Relaxed structures: InB2P3

Films of InB2P3 with (100) faces were cut to different thicknesses. Each has the bulk's composition, and bare surfaces. Indices refer to the conventional cell of the ordered crystal (Imm2). The in-plane lattice was held at the bulk's, and all atoms relaxed.

The (100) surface of InB2P3 (Imm2), 3.4 Å film, relaxed in PBEsol (GPAW):
12
Lattice="10.4519 0 0 0 5.0847 0 0 0 14.7042" pbc="T T F"
P 0 3.245 6.446
P 3.1 3.82 6.385
P 7.352 3.82 6.385
In 5.226 2.778 6.987
B 1.705 2.702 7.151
B 8.747 2.702 7.151
B 3.521 0.16 7.554
B 6.931 0.16 7.554
In 0 0.236 7.717
P 5.226 0.703 8.259
P 2.126 1.278 8.32
P 8.326 1.278 8.32

The (100) surface of InB2P3 (Imm2), 5.1 Å film, relaxed in PBEsol (GPAW):
18
Lattice="10.4519 0 0 0 5.0847 0 0 0 16.4084" pbc="T T F"
P 0 3.316 6.129
P 3.048 4.022 6.439
P 7.403 4.022 6.439
In 5.226 2.751 6.577
B 1.656 2.734 6.917
B 8.796 2.734 6.917
P 5.226 0.762 8.204
P 1.956 1.307 8.204
P 8.496 1.307 8.204
In 0 4.816 8.204
B 3.463 4.925 8.204
B 6.989 4.925 8.204
B 1.656 2.734 9.492
B 8.796 2.734 9.492
In 5.226 2.751 9.832
P 3.048 4.022 9.969
P 7.403 4.022 9.969
P 0 3.316 10.28

The (100) surface of InB2P3 (Imm2), 6.8 Å film, relaxed in PBEsol (GPAW):
24
Lattice="10.4519 0 0 0 5.0847 0 0 0 18.1126" pbc="T T F"
P 0 3.273 6.186
P 3.028 4.038 6.442
P 7.424 4.038 6.442
In 5.226 2.828 6.635
B 1.687 2.729 6.954
B 8.765 2.729 6.954
P 5.226 0.789 8.07
In 0 4.953 8.067
B 3.44 5.019 8.161
B 7.012 5.019 8.161
P 1.997 1.36 8.276
P 8.455 1.36 8.276
P 3.229 3.902 9.837
P 7.222 3.902 9.837
In 5.226 2.411 10.046
B 1.786 2.477 9.952
B 8.666 2.477 9.952
P 0 3.331 10.043
B 3.539 0.186 11.159
B 6.912 0.186 11.159
In 0 0.286 11.478
P 2.198 1.496 11.671
P 8.253 1.496 11.671
P 5.226 0.731 11.926
